Relaxed structures: InAl2NAsP

In InAl2NAsP, every Al atom was replaced by B or Ga. Each began in the structure of InAl2NAsP, and the atoms and the lattice relaxed within its symmetry.

InAl2NAsP (Pm), relaxed in r2SCAN (VASP) (doubtful: the result may have an error that comes from the set-up or the analysis):
{"group": "Pm", "cell": {"a": 6.597, "b": 3.805, "c": 9.255, "beta": 90.02}, "sites": [["Al", "1a", 0.3284, 0, 0.3631], ["Al", "1a", 0.9927, 0, 0.0128], ["Al", "1b", 0.5071, 0.5, 0.0015], ["Al", "1b", 0.8379, 0.5, 0.3636], ["As", "1b", 0.1652, 0.5, 0.9155], ["As", "1b", 0.5016, 0.5, 0.2634], ["In", "1a", 0.6674, 0, 0.6348], ["In", "1b", 0.1659, 0.5, 0.6343], ["N", "1a", 0.333, 0, 0.5651], ["N", "1b", 0.8336, 0.5, 0.5653], ["P", "1a", 0.6685, 0, 0.9119], ["P", "1a", 0.9988, 0, 0.2687]]}

InAl2NAsP (Pm), relaxed in PBEsol (VASP) (doubtful: the result may have an error that comes from the set-up or the analysis):
{"group": "Pm", "cell": {"a": 6.586, "b": 3.799, "c": 9.258, "beta": 90.01}, "sites": [["Al", "1a", 0.3283, 0, 0.3638], ["Al", "1a", 0.9921, 0, 0.0131], ["Al", "1b", 0.5075, 0.5, 0.0008], ["Al", "1b", 0.838, 0.5, 0.3645], ["As", "1b", 0.165, 0.5, 0.9145], ["As", "1b", 0.5017, 0.5, 0.263], ["In", "1a", 0.6674, 0, 0.6343], ["In", "1b", 0.1659, 0.5, 0.634], ["N", "1a", 0.3332, 0, 0.5664], ["N", "1b", 0.8336, 0.5, 0.5667], ["P", "1a", 0.6686, 0, 0.9102], ["P", "1a", 0.9987, 0, 0.2688]]}

InB2NAsP (Pm), relaxed in PBEsol (VASP) (doubtful: the result may have an error that comes from the set-up or the analysis):
{"group": "Pm", "cell": {"a": 5.822, "b": 3.361, "c": 8.393, "beta": 90.04}, "sites": [["As", "1b", 0.1646, 0.5, 0.9461], ["As", "1b", 0.5004, 0.5, 0.2607], ["B", "1a", 0.325, 0, 0.3487], ["B", "1a", 0.9908, 0, 0.0297], ["B", "1b", 0.5098, 0.5, 0.0163], ["B", "1b", 0.8407, 0.5, 0.3502], ["In", "1a", 0.6674, 0, 0.6383], ["In", "1b", 0.1662, 0.5, 0.6356], ["N", "1a", 0.3329, 0, 0.5315], ["N", "1b", 0.8337, 0.5, 0.5323], ["P", "1a", 0.6696, 0, 0.9459], ["P", "1a", 0.999, 0, 0.2646]]}

InGa2NAsP (Pm), relaxed in PBEsol (VASP) (doubtful: the result may have an error that comes from the set-up or the analysis):
{"group": "Pm", "cell": {"a": 6.572, "b": 3.791, "c": 9.282, "beta": 90.04}, "sites": [["As", "1b", 0.1647, 0.5, 0.9158], ["As", "1b", 0.5013, 0.5, 0.2614], ["Ga", "1a", 0.3278, 0, 0.3592], ["Ga", "1a", 0.9928, 0, 0.0139], ["Ga", "1b", 0.5074, 0.5, 0.0007], ["Ga", "1b", 0.8379, 0.5, 0.3602], ["In", "1a", 0.6676, 0, 0.6357], ["In", "1b", 0.166, 0.5, 0.6343], ["N", "1a", 0.3332, 0, 0.5691], ["N", "1b", 0.8336, 0.5, 0.5695], ["P", "1a", 0.6694, 0, 0.9128], ["P", "1a", 0.9984, 0, 0.2675]]}

InGa2NAsP (Pm), held on the lattice of InAl2NAsP, relaxed in r2SCAN (VASP) (doubtful: the result may have an error that comes from the set-up or the analysis):
{"group": "Pm", "cell": {"a": 6.597, "b": 3.805, "c": 9.254, "beta": 90.02}, "sites": [["As", "1b", 0.1649, 0.5, 0.9165], ["As", "1b", 0.5017, 0.5, 0.2623], ["Ga", "1a", 0.3281, 0, 0.3582], ["Ga", "1a", 0.9927, 0, 0.0128], ["Ga", "1b", 0.507, 0.5, 0.0012], ["Ga", "1b", 0.8383, 0.5, 0.3593], ["In", "1a", 0.6673, 0, 0.6356], ["In", "1b", 0.166, 0.5, 0.6343], ["N", "1a", 0.333, 0, 0.569], ["N", "1b", 0.8336, 0.5, 0.5696], ["P", "1a", 0.6687, 0, 0.9137], ["P", "1a", 0.9987, 0, 0.2673]]}

InGa2NAsP (Pm), held on the lattice of InAl2NAsP, relaxed in PBEsol (VASP) (doubtful: the result may have an error that comes from the set-up or the analysis):
{"group": "Pm", "cell": {"a": 6.586, "b": 3.799, "c": 9.258, "beta": 90.01}, "sites": [["As", "1b", 0.1649, 0.5, 0.916], ["As", "1b", 0.5014, 0.5, 0.2617], ["Ga", "1a", 0.3278, 0, 0.359], ["Ga", "1a", 0.9928, 0, 0.0135], ["Ga", "1b", 0.5075, 0.5, 0.0004], ["Ga", "1b", 0.8379, 0.5, 0.36], ["In", "1a", 0.6674, 0, 0.6355], ["In", "1b", 0.1659, 0.5, 0.6341], ["N", "1a", 0.3331, 0, 0.5693], ["N", "1b", 0.8335, 0.5, 0.5698], ["P", "1a", 0.6694, 0, 0.913], ["P", "1a", 0.9984, 0, 0.2676]]}
